Relaxed structures: GeBi2Te4

In GeBi2Te4, every Te atom was replaced by S or Se. Each began in the structure of GeBi2Te4, and the atoms and the lattice relaxed within its symmetry.

GeBi2Te4 (I-4m2), unstable to distortion according to a learned potential, relaxed in LDA (GPAW):
{"group": "I-4m2", "cell": {"a": 6.075, "c": 11.926}, "sites": [["Bi", "2b", 0, 0, 0.5], ["Bi", "2d", 0, 0.5, 0.75], ["Ge", "2a", 0, 0, 0], ["Te", "4e", 0, 0, 0.2415], ["Te", "4f", 0, 0.5, 0.0098]]}

GeBi2Te4 (I-4m2), unstable to distortion according to a learned potential, relaxed in r2SCAN+rVV10 (VASP):
{"group": "I-4m2", "cell": {"a": 6.175, "c": 12.135}, "sites": [["Bi", "2b", 0, 0, 0.5], ["Bi", "2d", 0, 0.5, 0.75], ["Ge", "2a", 0, 0, 0], ["Te", "4e", 0, 0, 0.2424], ["Te", "4f", 0, 0.5, 0.0081]]}

GeBi2S4 (I-4m2), unstable to distortion according to a learned potential, relaxed in r2SCAN (VASP):
{"group": "I-4m2", "cell": {"a": 5.591, "c": 11.013}, "sites": [["Bi", "2b", 0, 0, 0.5], ["Bi", "2d", 0, 0.5, 0.75], ["Ge", "2a", 0, 0, 0], ["S", "4e", 0, 0, 0.2434], ["S", "4f", 0, 0.5, 0.0035]]}

GeBi2S4 (I-4m2), unstable to distortion according to a learned potential, relaxed in LDA (GPAW):
{"group": "I-4m2", "cell": {"a": 5.496, "c": 10.801}, "sites": [["Bi", "2b", 0, 0, 0.5], ["Bi", "2d", 0, 0.5, 0.75], ["Ge", "2a", 0, 0, 0], ["S", "4e", 0, 0, 0.2417], ["S", "4f", 0, 0.5, 0.0062]]}

GeBi2S4 (I-4m2), unstable to distortion according to a learned potential, relaxed in r2SCAN+rVV10 (VASP):
{"group": "I-4m2", "cell": {"a": 5.57, "c": 10.956}, "sites": [["Bi", "2b", 0, 0, 0.5], ["Bi", "2d", 0, 0.5, 0.75], ["Ge", "2a", 0, 0, 0], ["S", "4e", 0, 0, 0.2432], ["S", "4f", 0, 0.5, 0.0049]]}

GeBi2Se4 (I-4m2), unstable to distortion according to a learned potential, relaxed in r2SCAN (VASP):
{"group": "I-4m2", "cell": {"a": 5.82, "c": 11.434}, "sites": [["Bi", "2b", 0, 0, 0.5], ["Bi", "2d", 0, 0.5, 0.75], ["Ge", "2a", 0, 0, 0], ["Se", "4e", 0, 0, 0.243], ["Se", "4f", 0, 0.5, 0.0056]]}

GeBi2Se4 (I-4m2), unstable to distortion according to a learned potential, relaxed in PBEsol (ABINIT):
{"group": "I-4m2", "cell": {"a": 5.77, "c": 11.307}, "sites": [["Bi", "2b", 0, 0, 0.5], ["Bi", "2d", 0, 0.5, 0.75], ["Ge", "2a", 0, 0, 0], ["Se", "4e", 0, 0, 0.242], ["Se", "4f", 0, 0.5, 0.008]]}

GeBi2Se4 (I-4m2), unstable to distortion according to a learned potential, relaxed in LDA (GPAW):
{"group": "I-4m2", "cell": {"a": 5.717, "c": 11.205}, "sites": [["Bi", "2b", 0, 0, 0.5], ["Bi", "2d", 0, 0.5, 0.75], ["Ge", "2a", 0, 0, 0], ["Se", "4e", 0, 0, 0.2416], ["Se", "4f", 0, 0.5, 0.0087]]}

GeBi2Se4 (I-4m2), unstable to distortion according to a learned potential, relaxed in r2SCAN+rVV10 (VASP):
{"group": "I-4m2", "cell": {"a": 5.794, "c": 11.366}, "sites": [["Bi", "2b", 0, 0, 0.5], ["Bi", "2d", 0, 0.5, 0.75], ["Ge", "2a", 0, 0, 0], ["Se", "4e", 0, 0, 0.2428], ["Se", "4f", 0, 0.5, 0.0072]]}
